Relaxed structures: BeZnO2

In BeZnO2, every O atom was replaced by S or Se. Each began in the structure of BeZnO2, and the atoms and the lattice relaxed within its symmetry.

BeZnSe2 (P3m1), relaxed in PBE (VASP):
{"group": "P3m1", "cell": {"a": 3.85, "c": 6.375}, "sites": [["Be", "1a", 0, 0, 0.0019], ["Se", "1a", 0, 0, 0.3534], ["Se", "1b", "1/3", "2/3", 0.8933], ["Zn", "1b", "1/3", "2/3", 0.5064]]}
